Relaxed structures: NbCo2Ag

The Ag and Nb atoms of NbCo2Ag were arranged in different patterns on the sites that they share. All patterns used one cell of 16 atoms with 8 of these sites, and the atoms and the lattice relaxed.

NbCo2Ag (Fm-3m), relaxed in rMS-RPBEl (VASP):
{"group": "Fm-3m", "cell": {"a": 5.993}, "sites": [["Ag", "4b", 0, 0, 0.5], ["Co", "8c", 0.25, 0.25, 0.25], ["Nb", "4a", 0, 0, 0]]}

NbCo2Ag (P4/mmm), P4/mmm order with 67% unlike pairs, relaxed in r2SCAN (VASP):
{"group": "P4/mmm", "cell": {"a": 3.987, "c": 3.365}, "sites": [["Ag", "1a", 0, 0, 0], ["Co", "2e", 0, 0.5, 0.5], ["Nb", "1c", 0.5, 0.5, 0]]}

NbCo2Ag (P4/mmm), P4/mmm order with 67% unlike pairs, relaxed in PBEsol (VASP):
{"group": "P4/mmm", "cell": {"a": 3.949, "c": 3.363}, "sites": [["Ag", "1a", 0, 0, 0], ["Co", "2e", 0, 0.5, 0.5], ["Nb", "1c", 0.5, 0.5, 0]]}

NbCo2Ag (Pm-3m), relaxed in PBEsol (VASP):
{"group": "Pm-3m", "cell": {"a": 6.0}, "sites": [["Ag", "1b", 0.5, 0.5, 0.5], ["Ag", "3c", 0, 0.5, 0.5], ["Co", "8g", 0.2372, 0.2372, 0.2372], ["Nb", "1a", 0, 0, 0], ["Nb", "3d", 0, 0, 0.5]]}

NbCo2Ag (Pm-3m), relaxed in rMS-RPBEl (VASP):
{"group": "Pm-3m", "cell": {"a": 6.045}, "sites": [["Ag", "1b", 0.5, 0.5, 0.5], ["Ag", "3c", 0, 0.5, 0.5], ["Co", "8g", 0.2366, 0.2366, 0.2366], ["Nb", "1a", 0, 0, 0], ["Nb", "3d", 0, 0, 0.5]]}

NbCo2Ag (Pm-3m), relaxed in LAK (VASP):
{"group": "Pm-3m", "cell": {"a": 6.17}, "sites": [["Ag", "1b", 0.5, 0.5, 0.5], ["Ag", "3c", 0, 0.5, 0.5], ["Co", "8g", 0.2345, 0.2345, 0.2345], ["Nb", "1a", 0, 0, 0], ["Nb", "3d", 0, 0, 0.5]]}

NbCo2Ag (P4/mmm), P4/mmm order with 33% unlike pairs, relaxed in r2SCAN (VASP):
{"group": "P4/mmm", "cell": {"a": 3.072, "c": 5.851}, "sites": [["Ag", "1b", 0, 0, 0.5], ["Co", "2h", 0.5, 0.5, 0.225], ["Nb", "1a", 0, 0, 0]]}

NbCo2Ag (P4/mmm), P4/mmm order with 33% unlike pairs, relaxed in PBEsol (VASP):
{"group": "P4/mmm", "cell": {"a": 3.059, "c": 5.767}, "sites": [["Ag", "1b", 0, 0, 0.5], ["Co", "2h", 0.5, 0.5, 0.2269], ["Nb", "1a", 0, 0, 0]]}
